Trigonal BNbC2 from first principles

This crystal was derived from BVC2 (R3m; itself made from SiC by substitution) by replacing V by Nb.

Our DFT code relaxed the cell in PBE, with our DFT code's soft PAW datasets, plane waves to 420 eV, Gaussian smearing of 0.1 eV. A copy was also relaxed with the machine-learned potential MACE-MPA-0.

Computing times, on virtual CPUs of a shared Intel Xeon (Granite Rapids) server
Method | k-points | One run
PBE (our DFT code) | 15×15×15 | 86 s on 1 CPU
r2SCAN (VASP) | 15×15×15 | not given
MACE-MPA-0 | n/a | under 1 s on 1 CPU
One run is the wall time to compute the 4-atom cell from scratch, at fixed geometry with those k-points, plus any analysis of its bands, orbitals and charges, which differs between methods.

A machine-learned potential finds that this structure, once disturbed, distorts and gains at least 347 meV per atom. The density of states is a broadened average over interpolated bands, and can be 20% or more from the value at the Fermi level itself. The formation energy's elemental references include diamond-cubic C.

Property | PBE | MACE-MPA-0
Formation energy (eV/atom) | 0.523 | 0.584
Volume per atom (Å³) | 10.31 | 9.77
Density of states at E_F (states/eV per atom) | 0.09 | n/a
Highest phonon at Γ (cm⁻¹) | 773 | 730

It has no band gap in PBE, and the states at the Fermi level are mainly Nb d and C p.

At 0 K, PBE finds no imaginary vibration at the zone centre, though MACE-MPA-0 finds it unstable, with imaginary vibration at the zone centre (down to 99i cm⁻¹). In PBE it is unstable against its elements.

{"space_group": "R3m (No. 160, hexagonal axes)", "abc_angstrom": [3.058, 3.058, 15.285], "angles": [90, 90, 120], "sites": [["B", "3a", 0, 0, 0.6284], ["C", "3a", 0, 0, 0.9854], ["C", "3a", 0, 0, 0.5198], ["Nb", "3a", 0, 0, 0.1165]]}